Relaxed structures: Ge5Si7C4

One point defect at a time was put into Ge5Si7C4: Si vacancy (site 1 of 7); Ge vacancy (site 1 of 5); Ge vacancy (site 4 of 5). The perfect cell has 32 atoms. Its lattice was held, and the atoms relaxed.

Ge5Si7C4 (P1), relaxed in r2SCAN:
32
Lattice="-5.8402 1.7539 0.0066 0 7.0155 0 -3.7019 -1.7539 -12.2646" pbc="T T T"
Si -5.017 0 -11.669
Si -5.017 3.508 -11.669
C -8.924 1.754 -11.317
C -8.924 5.262 -11.317
Ge -8.59 3.508 -10.26
Ge -8.59 7.016 -10.26
Si -6.284 0 -9.586
Si -6.284 3.508 -9.586
C -5.954 1.754 -8.628
C -5.954 5.262 -8.628
Si -4.098 1.754 -8.348
Si -4.098 5.262 -8.348
Si -3.317 0 -7.17
Si -3.317 3.508 -7.17
Ge -6.879 1.754 -6.794
Ge -6.879 5.262 -6.794
Si -6.462 3.508 -5.264
Si -6.462 7.016 -5.264
Ge -4.165 3.507 -5.036
Ge -4.165 7.015 -5.036
Si -3.74 1.753 -3.65
Si -3.74 5.261 -3.65
Ge -1.529 1.755 -2.917
Ge -1.529 5.262 -2.917
C -1.138 0.001 -1.789
C -1.138 3.508 -1.789
Ge -4.932 1.753 -1.695
Ge -4.932 5.261 -1.695
Si -3.965 3.507 -0.505
Si -3.965 7.015 -0.505
C -1.878 3.508 -0.37
C -1.878 7.016 -0.37

Ge5Si7C4 (P1), relaxed in PBEsol:
32
Lattice="-5.8176 1.7402 0.0087 0 6.9607 0 -3.6833 -1.7402 -12.2893" pbc="T T T"
Si -4.988 0 -11.69
Si -4.988 3.481 -11.69
C -8.876 1.74 -11.353
C -8.876 5.22 -11.353
Ge -8.555 3.48 -10.297
Ge -8.555 6.961 -10.297
Si -6.256 0.001 -9.606
Si -6.256 3.481 -9.606
C -5.945 1.741 -8.655
C -5.945 5.222 -8.655
Si -4.089 1.741 -8.39
Si -4.089 5.221 -8.39
Si -3.302 0.001 -7.202
Si -3.302 3.481 -7.202
Ge -6.841 1.741 -6.816
Ge -6.841 5.221 -6.816
Si -6.456 3.482 -5.245
Si -6.456 6.962 -5.245
Ge -4.146 3.48 -5.065
Ge -4.146 6.96 -5.065
Si -3.728 1.74 -3.651
Si -3.728 5.22 -3.651
Ge -1.521 1.739 -2.888
Ge -1.521 5.22 -2.888
C -1.138 -0.001 -1.76
C -1.138 3.48 -1.76
Ge -4.919 1.739 -1.695
Ge -4.919 5.219 -1.695
Si -3.917 3.479 -0.497
Si -3.917 6.96 -0.497
C -1.862 3.48 -0.36
C -1.862 6.96 -0.36
